Relaxed structures: ZnWO4

In ZnWO4, every Zn atom was replaced by Mg or Ca. Each began in the structure of ZnWO4, and the atoms and the lattice relaxed within its symmetry.

ZnWO4 (P2/c), relaxed in r2SCAN (our DFT code):
{"group": "P2/c", "cell": {"a": 4.674, "b": 5.725, "c": 4.913, "beta": 90.57}, "sites": [["O", "4g", 0.2438, 0.124, 0.0969], ["O", "4g", 0.2832, 0.394, 0.5635], ["W", "2f", 0.5, 0.317, 0.25], ["Zn", "2e", 0, 0.1796, 0.75]]}

ZnWO4 (P2/c), relaxed in LDA (SIESTA):
{"group": "P2/c", "cell": {"a": 4.616, "b": 5.642, "c": 4.872, "beta": 90.38}, "sites": [["O", "4g", 0.2412, 0.1188, 0.0969], ["O", "4g", 0.281, 0.3964, 0.5661], ["W", "2f", 0.5, 0.317, 0.25], ["Zn", "2e", 0, 0.1779, 0.75]]}

MgWO4 (P2/c), relaxed in LDA (SIESTA):
{"group": "P2/c", "cell": {"a": 4.651, "b": 5.628, "c": 4.891, "beta": 90.52}, "sites": [["Mg", "2e", 0, 0.1723, 0.75], ["O", "4g", 0.2414, 0.1191, 0.0995], ["O", "4g", 0.2831, 0.3955, 0.5645], ["W", "2f", 0.5, 0.3174, 0.25]]}

CaWO4 (P2/c), relaxed in r2SCAN (our DFT code):
{"group": "P2/c", "cell": {"a": 5.161, "b": 5.715, "c": 5.189, "beta": 94.26}, "sites": [["Ca", "2e", 0, 0.2205, 0.75], ["O", "4g", 0.2646, 0.116, 0.1123], ["O", "4g", 0.2903, 0.4167, 0.5169], ["W", "2f", 0.5, 0.3158, 0.25]]}

CaWO4 (P2/c), relaxed in LDA (SIESTA):
{"group": "P2/c", "cell": {"a": 5.096, "b": 5.451, "c": 5.175, "beta": 96.11}, "sites": [["Ca", "2e", 0, 0.2372, 0.75], ["O", "4g", 0.2625, 0.0961, 0.1078], ["O", "4g", 0.2795, 0.4293, 0.4976], ["W", "2f", 0.5, 0.3095, 0.25]]}
